Trigonal TiPtZn from first principles

This crystal was built from TiRhZn (P-3m1) by replacing Rh by Pt.

Our DFT code relaxed the cell in r2SCAN, with our DFT code's soft PAW datasets, plane waves to 500 eV, Gaussian smearing of 0.1 eV. A copy was also relaxed with PBEsol (our DFT code).

Computing times, on virtual CPUs of a shared AMD EPYC server
Method | k-points | One run
r2SCAN (our DFT code) | 10×10×7 | 50 s on 1 CPU
PBEsol (our DFT code) | 10×10×7 | 30 s on 1 CPU
MS2 (GPAW) | 10×10×7 | not given
TM (VASP) | 10×10×7 | not given
HSE06 (our DFT code) | 8×8×6 | 68 s on 4 CPUs
One run is the wall time to compute the 6-atom cell from scratch, at fixed geometry with those k-points, plus any analysis of its bands, orbitals and charges, which differs between methods.

A machine-learned potential finds that this structure, once disturbed, distorts and gains at least 20 meV per atom. The plasma energy is the unscreened one, from the bands' slopes on the Fermi surface, which was sampled on a fine grid of its own, and not on the k-mesh. It is not the plasmon's energy, which is shifted by transitions between bands. Among metals that have been measured, Drude fits to optical data mostly come within 10% of such values for simple and noble metals. They are up to about 40% lower for transition metals and their compounds, and lower still for strongly correlated ones. The mean over directions is a root mean square. Spin-orbit coupling can matter with Pt: in tests on metals with 5d elements, it lowered the plasma energy by 5% typically and 17% at most. The product ρλ of resistivity and mean free path follows from the Fermi surface alone, which was sampled on a fine grid of its own, and not on the k-mesh. It assumes one mean free path λ for all electrons, and gives neither ρ nor λ by itself. The smaller it is, the less resistivity a thin film's or wire's surfaces add. As a guide to real films it is rough: among metals that have been measured, fits to resistivity against thickness match it for some, and are larger for most, at times tenfold. The mean over directions is a harmonic one, and can be far from the value in any one direction: here the values in the basal plane and along c differ by a factor of up to 1.7. Spin-orbit coupling can matter with Pt: in tests on W and Pt, it raised ρλ by 10 to 25%.

The crystal is trigonal (P-3m1). Its primitive cell in fractional coordinates:
a, b, c = 4.419, 4.419, 5.409 Å; α, β, γ = 90°, 90°, 120°
Ti 0.3333 0.6667 0.2098
Ti 0.6667 0.3333 0.7902
Zn 0 0 0
Zn 0 0 0.5
Pt 0.3333 0.6667 0.7345
Pt 0.6667 0.3333 0.2655

Property | r2SCAN | PBEsol
Formation energy (eV/atom) | −0.779 | −0.711
Volume per atom (Å³) | 15.25 | 14.97
Drude plasma energy (mean over directions), in eV | 3.00 | 2.87
Resistivity times mean free path, ρλ (mean over directions), in 10⁻¹⁶ Ω m² | 24.0 | 24.2

It has no band gap in r2SCAN. It has none in HSE06 either.

At 0 K, PBEsol finds no imaginary vibration at the zone centre.